Relaxed structures: TaNbP2

The Nb and Ta atoms of TaNbP2 were arranged in different patterns on the sites that they share. All patterns used one cell of 16 atoms with 8 of these sites, and the atoms and the lattice relaxed.

TaNbP2 (Pmm2), Pmm2 order with 25% unlike pairs, relaxed in r2SCAN (VASP):
{"group": "Pmm2", "cell": {"a": 3.327, "b": 3.332, "c": 22.866}, "sites": [["Nb", "1a", 0, 0, 0.7502], ["Nb", "1b", 0, 0.5, 0.3746], ["Nb", "1b", 0, 0.5, 0.8755], ["Nb", "1c", 0.5, 0, 0.6247], ["P", "1a", 0, 0, 0.0416], ["P", "1a", 0, 0, 0.5411], ["P", "1b", 0, 0.5, 0.1663], ["P", "1b", 0, 0.5, 0.6665], ["P", "1c", 0.5, 0, 0.4163], ["P", "1c", 0.5, 0, 0.917], ["P", "1d", 0.5, 0.5, 0.291], ["P", "1d", 0.5, 0.5, 0.7918], ["Ta", "1a", 0, 0, 0.2494], ["Ta", "1c", 0.5, 0, 0.1247], ["Ta", "1d", 0.5, 0.5, 0.0002], ["Ta", "1d", 0.5, 0.5, 0.4995]]}

TaNbP2 (Pmm2), Pmm2 order with 25% unlike pairs, relaxed in PBE (GPAW):
{"group": "Pmm2", "cell": {"a": 3.337, "b": 3.344, "c": 22.866}, "sites": [["Nb", "1a", 0, 0, 0.7502], ["Nb", "1b", 0, 0.5, 0.3749], ["Nb", "1b", 0, 0.5, 0.8752], ["Nb", "1c", 0.5, 0, 0.625], ["P", "1a", 0, 0, 0.0412], ["P", "1a", 0, 0, 0.5415], ["P", "1b", 0, 0.5, 0.1663], ["P", "1b", 0, 0.5, 0.6665], ["P", "1c", 0.5, 0, 0.4163], ["P", "1c", 0.5, 0, 0.9163], ["P", "1d", 0.5, 0.5, 0.2914], ["P", "1d", 0.5, 0.5, 0.7915], ["Ta", "1a", 0, 0, 0.2498], ["Ta", "1c", 0.5, 0, 0.1247], ["Ta", "1d", 0.5, 0.5, 0.4998], ["Ta", "1d", 0.5, 0.5, 0.9998]]}

TaNbP2 (Pmm2), Pmm2 order with 38% unlike pairs, relaxed in r2SCAN (VASP):
{"group": "Pmm2", "cell": {"a": 3.327, "b": 3.332, "c": 22.865}, "sites": [["Nb", "1a", 0, 0, 0.7498], ["Nb", "1b", 0, 0.5, 0.3751], ["Nb", "1b", 0, 0.5, 0.8752], ["Nb", "1c", 0.5, 0, 0.1251], ["P", "1a", 0, 0, 0.0415], ["P", "1a", 0, 0, 0.5413], ["P", "1b", 0, 0.5, 0.1668], ["P", "1b", 0, 0.5, 0.6662], ["P", "1c", 0.5, 0, 0.4167], ["P", "1c", 0.5, 0, 0.9168], ["P", "1d", 0.5, 0.5, 0.2915], ["P", "1d", 0.5, 0.5, 0.7915], ["Ta", "1a", 0, 0, 0.25], ["Ta", "1c", 0.5, 0, 0.6245], ["Ta", "1d", 0.5, 0.5, 0.4999], ["Ta", "1d", 0.5, 0.5, 0]]}

TaNbP2 (Pmm2), Pmm2 order with 38% unlike pairs, relaxed in PBE (GPAW):
{"group": "Pmm2", "cell": {"a": 3.337, "b": 3.344, "c": 22.865}, "sites": [["Nb", "1a", 0, 0, 0.7501], ["Nb", "1b", 0, 0.5, 0.3751], ["Nb", "1b", 0, 0.5, 0.8752], ["Nb", "1c", 0.5, 0, 0.1251], ["P", "1a", 0, 0, 0.0415], ["P", "1a", 0, 0, 0.5413], ["P", "1b", 0, 0.5, 0.1664], ["P", "1b", 0, 0.5, 0.6666], ["P", "1c", 0.5, 0, 0.4164], ["P", "1c", 0.5, 0, 0.9164], ["P", "1d", 0.5, 0.5, 0.2915], ["P", "1d", 0.5, 0.5, 0.7915], ["Ta", "1a", 0, 0, 0.25], ["Ta", "1c", 0.5, 0, 0.6249], ["Ta", "1d", 0.5, 0.5, 0.4999], ["Ta", "1d", 0.5, 0.5, 0.9999]]}

TaNbP2 (Pmm2), Pmm2 order with 12% unlike pairs, relaxed in r2SCAN (VASP):
{"group": "Pmm2", "cell": {"a": 3.329, "b": 3.329, "c": 22.867}, "sites": [["Nb", "1a", 0, 0, 0.2493], ["Nb", "1b", 0, 0.5, 0.3746], ["Nb", "1c", 0.5, 0, 0.6255], ["Nb", "1d", 0.5, 0.5, 0.5], ["P", "1a", 0, 0, 0.4583], ["P", "1a", 0, 0, 0.9586], ["P", "1b", 0, 0.5, 0.0833], ["P", "1b", 0, 0.5, 0.5837], ["P", "1c", 0.5, 0, 0.333], ["P", "1c", 0.5, 0, 0.8339], ["P", "1d", 0.5, 0.5, 0.2078], ["P", "1d", 0.5, 0.5, 0.7091], ["Ta", "1a", 0, 0, 0.7508], ["Ta", "1b", 0, 0.5, 0.8755], ["Ta", "1c", 0.5, 0, 0.1246], ["Ta", "1d", 0.5, 0.5, 0.0001]]}

TaNbP2 (Pmm2), Pmm2 order with 12% unlike pairs, relaxed in PBE (GPAW):
{"group": "Pmm2", "cell": {"a": 3.34, "b": 3.34, "c": 22.867}, "sites": [["Nb", "1a", 0, 0, 0.2497], ["Nb", "1b", 0, 0.5, 0.3747], ["Nb", "1c", 0.5, 0, 0.625], ["Nb", "1d", 0.5, 0.5, 0.4998], ["P", "1a", 0, 0, 0.4584], ["P", "1a", 0, 0, 0.9587], ["P", "1b", 0, 0.5, 0.0837], ["P", "1b", 0, 0.5, 0.5834], ["P", "1c", 0.5, 0, 0.3334], ["P", "1c", 0.5, 0, 0.8337], ["P", "1d", 0.5, 0.5, 0.2086], ["P", "1d", 0.5, 0.5, 0.7085], ["Ta", "1a", 0, 0, 0.7502], ["Ta", "1b", 0, 0.5, 0.8753], ["Ta", "1c", 0.5, 0, 0.1251], ["Ta", "1d", 0.5, 0.5, 0.0002]]}
